Relaxed structures: TaPbS2

The amount of Ga in TaPbS2 was varied, by putting it in place of one Pb atom in cells of 32 and 16 atoms. In each cell the atoms and the lattice relaxed.

TaPbS2 (P63/mmc), relaxed in r2SCAN+rVV10:
{"group": "P6_3/mmc", "cell": {"a": 3.348, "c": 17.824}, "sites": [["Pb", "2a", 0, 0, 0], ["S", "4e", 0, 0, 0.1635], ["Ta", "2c", "1/3", "2/3", 0.25]]}

Ga substituting for Pb in TaPbS2 (P63/mmc), 12.5% Ga, relaxed in r2SCAN:
{"group": "P-3m1", "cell": {"a": 6.704, "c": 17.831}, "sites": [["Ga", "1a", 0, 0, 0], ["Pb", "1b", 0, 0, 0.5], ["Pb", "3e", 0, 0.5, 0], ["Pb", "3f", 0, 0.5, 0.5], ["S", "2c", 0, 0, 0.1614], ["S", "2c", 0, 0, 0.3358], ["S", "6i", 0.0004, 0.5002, 0.8365], ["S", "6i", 0.0008, 0.5004, 0.3355], ["Ta", "2d", "1/3", "2/3", 0.7503], ["Ta", "6i", 0.1655, 0.331, 0.2492]]}

Ga substituting for Pb in TaPbS2 (P63/mmc), 12.5% Ga, relaxed in PBE:
{"group": "P-3m1", "cell": {"a": 6.73, "c": 17.966}, "sites": [["Ga", "1a", 0, 0, 0], ["Pb", "1b", 0, 0, 0.5], ["Pb", "3e", 0, 0.5, 0], ["Pb", "3f", 0, 0.5, 0.5], ["S", "2c", 0, 0, 0.1618], ["S", "2c", 0, 0, 0.3356], ["S", "6i", 0.0004, 0.5002, 0.8363], ["S", "6i", 0.0008, 0.5004, 0.3353], ["Ta", "2d", "1/3", "2/3", 0.7502], ["Ta", "6i", 0.1657, 0.3313, 0.2492]]}

Ga substituting for Pb in TaPbS2 (P63/mmc), 12.5% Ga, relaxed in r2SCAN+rVV10:
{"group": "P-3m1", "cell": {"a": 6.669, "c": 17.747}, "sites": [["Ga", "1a", 0, 0, 0], ["Pb", "1b", 0, 0, 0.5], ["Pb", "3e", 0, 0.5, 0], ["Pb", "3f", 0, 0.5, 0.5], ["S", "2c", 0, 0, 0.1603], ["S", "2c", 0, 0, 0.3363], ["S", "6i", 0.0003, 0.5002, 0.8373], ["S", "6i", 0.0009, 0.5005, 0.336], ["Ta", "2d", "1/3", "2/3", 0.7504], ["Ta", "6i", 0.1654, 0.3308, 0.249]]}

Ga substituting for Pb in TaPbS2 (P63/mmc), 25% Ga, relaxed in r2SCAN:
16
Lattice="3.3463 0 0 -1.6732 2.898 0 0 0 35.4029" pbc="T T T"
Ga 0 0 0
S 0 0 2.74
Ta 0 1.932 4.28
S 0 0 5.822
Pb 0 0 8.758
S 0 0 11.686
Ta 1.673 0.966 13.228
S 0 0 14.769
Pb 0 0 17.701
S 0 0 20.634
Ta 0 1.932 22.175
S 0 0 23.717
Pb 0 0 26.645
S 0 0 29.581
Ta 1.673 0.966 31.123
S 0 0 32.663

Ga substituting for Pb in TaPbS2 (P63/mmc), 25% Ga, relaxed in PBE:
16
Lattice="3.3609 0 0 -1.6804 2.9106 0 0 0 35.6995" pbc="T T T"
Ga 0 0 0
S 0 0 2.785
Ta 0 1.94 4.333
S 0 0 5.881
Pb 0 0 8.84
S 0 0 11.796
Ta 1.68 0.97 13.344
S 0 0 14.893
Pb 0 0 17.85
S 0 0 20.807
Ta 0 1.94 22.356
S 0 0 23.903
Pb 0 0 26.859
S 0 0 29.818
Ta 1.68 0.97 31.367
S 0 0 32.915

Ga substituting for Pb in TaPbS2 (P63/mmc), 25% Ga, relaxed in r2SCAN+rVV10:
16
Lattice="3.3292 0 0 -1.6646 2.8831 0 0 0 35.2203" pbc="T T T"
Ga 0 0 0
S 0 0 2.702
Ta 0 1.922 4.246
S 0 0 5.793
Pb 0 0 8.705
S 0 0 11.61
Ta 1.665 0.961 13.156
S 0 0 14.701
Pb 0 0 17.61
S 0 0 20.519
Ta 0 1.922 22.065
S 0 0 23.61
Pb 0 0 26.516
S 0 0 29.427
Ta 1.665 0.961 30.974
S 0 0 32.518
